Crystal record: RbScGeBr6 (P312)

The starting structure is a calculated one from the Alexandria database (agm005074677).

How was it computed?
Structure relaxed by r2SCAN in our DFT code. Also run on that structure: the hybrid HSE06 (our DFT code). Relaxed separately: PBEsol (our DFT code).

Computing times, on virtual CPUs of a shared AMD EPYC server
Method | k-points | One run
r2SCAN (our DFT code) | 4×4×3 | 34 s on 1 CPU
PBEsol (our DFT code) | 4×4×3 | 29 s on 1 CPU
LAK (VASP) | 4×4×3 | not given
MS0 (VASP) | 4×4×3 | not given
HSE06 (our DFT code) | 2×2×2 | 32 s on 1 CPU
DD-RSH-CAM (VASP) | 2×2×2 | not given
One run is the wall time to compute the 9-atom cell from scratch, at fixed geometry with those k-points, plus any analysis of its bands, orbitals and charges, which differs between methods. One run of DD-RSH-CAM (VASP) leaves out the run for its permittivity.

The formation energy's elemental references include the Br2 molecule.

Where are the atoms?
data_RbScGeBr6
_symmetry_space_group_name_H-M 'P312'
_symmetry_Int_Tables_number 149
_cell_length_a 7.079
_cell_length_b 7.079
_cell_length_c 7.603
_cell_angle_alpha 90
_cell_angle_beta 90
_cell_angle_gamma 120
loop_
_atom_site_label
_atom_site_fract_x
_atom_site_fract_y
_atom_site_fract_z
Sc1 0.3333 0.6667 0.5
Ge1 0.6667 0.3333 0.5
Br1 0.015 0.6398 0.2966
Rb1 0 0 0

Rb has 6 Br at 3.44 Å; Sc has 6 Br at 2.66 Å; Ge has 6 Br at 2.80 Å.

What does the calculation predict?
Property | r2SCAN | HSE06 | PBEsol
Band gap (eV) | 3.02 | 3.87 | 2.72
Formation energy (eV/atom) | −1.646 | n/a | −1.515
Volume per atom (Å³) | 36.66 | n/a | 35.68
Bulk modulus (GPa) | n/a | n/a | 13
Long-wavelength refractive index | 1.86 | n/a | 1.94
Shear modulus (GPa) | n/a | n/a | 5

In r2SCAN the gap is nearly direct; the valence edge is mainly Br p and Ge s; the conduction edge is mainly Sc d. The hybrid DD-RSH-CAM in the program VASP disagrees on the band gap, giving 5.42 eV.

What is known of its stability?
At 0 K, r2SCAN finds a vibration that is very soft or unstable.